Relaxed structures: LuBiAl2O6

Hydrostatic pressure was applied to LuBiAl2O6. The atoms and the lattice relaxed at each pressure.

LuBiAl2O6 (Fm-3m), at 3 GPa, relaxed in PBEsol (VASP):
{"group": "Fm-3m", "cell": {"a": 7.365}, "sites": [["Al", "8c", 0.25, 0.25, 0.25], ["Bi", "4a", 0, 0, 0], ["Lu", "4b", 0, 0, 0.5], ["O", "24d", 0, 0.25, 0.25]]}

LuBiAl2O6 (Fm-3m), at 6 GPa, relaxed in PBEsol (VASP):
{"group": "Fm-3m", "cell": {"a": 7.333}, "sites": [["Al", "8c", 0.25, 0.25, 0.25], ["Bi", "4a", 0, 0, 0], ["Lu", "4b", 0, 0, 0.5], ["O", "24d", 0, 0.25, 0.25]]}

LuBiAl2O6 (Fm-3m), at 9 GPa, relaxed in PBEsol (VASP):
{"group": "Fm-3m", "cell": {"a": 7.303}, "sites": [["Al", "8c", 0.25, 0.25, 0.25], ["Bi", "4a", 0, 0, 0], ["Lu", "4b", 0, 0, 0.5], ["O", "24d", 0, 0.25, 0.25]]}
